Crystal record: Hf2ZrS6 (Cm)

This crystal was derived from ZrS2 (C2/m) by replacing 66.7% of the Zr by Hf in an ordered pattern.

How was it computed?
Structure relaxed by r2SCAN in our DFT code. Also run on that structure: the hybrid HSE06 (Quantum ESPRESSO). Relaxed separately: PBEsol (our DFT code).

Computing times, on virtual CPUs of a shared AMD EPYC server
Method | k-points | One run
r2SCAN (our DFT code) | 7×4×7 | 2.1 min on 1 CPU
PBEsol (our DFT code) | 7×4×7 | 66 s on 1 CPU
HSE06 (Quantum ESPRESSO) | 4×2×4 | not given
One run is the wall time to compute the 9-atom cell from scratch, at fixed geometry with those k-points, plus any analysis of its bands, orbitals and charges, which differs between methods.

The HSE06 k-mesh misses a band edge, which was reached by a step of 0.08 eV along the r2SCAN bands. The formation energy's elemental references include the S8 molecule. A static permittivity above about 25 can be sensitive to the pseudopotential for Hf. Programs then differ by 10 to 40%, and two that agree can share an error.

Where are the atoms?
The crystal is monoclinic, Cm (No. 8), with a = 18.746 Å, b = 3.691 Å, c = 5.926 Å, β = 90.5°. Its sites are S 2a (0.1100, 0, 0.743), 2a (0.8892, 0, 0.260), 2a (0.2207, 0, 0.267), 2a (0.7814, 0, 0.733), 2a (0.4442, 0, 0.768), 2a (0.5549, 0, 0.229); Hf 2a (0.9992, 0, 0.000), 2a (0.3354, 0, 0.494); Zr 2a (0.6649, 0, 0.507).

What does the calculation predict?
Property | r2SCAN | HSE06 | PBEsol
Band gap (eV) | 1.31 | 1.70 | 0.82
Formation energy (eV/atom) | −1.770 | n/a | −1.539
Volume per atom (Å³) | 22.78 | n/a | 21.83
Mean static permittivity | 31.9 | n/a | n/a
Bulk modulus (GPa) | n/a | n/a | 50

In r2SCAN the gap is indirect; the valence edge is mainly S p; the conduction edge is mainly Zr d and Hf d.

What is known of its stability?
At 0 K, r2SCAN finds no imaginary vibration at the zone centre.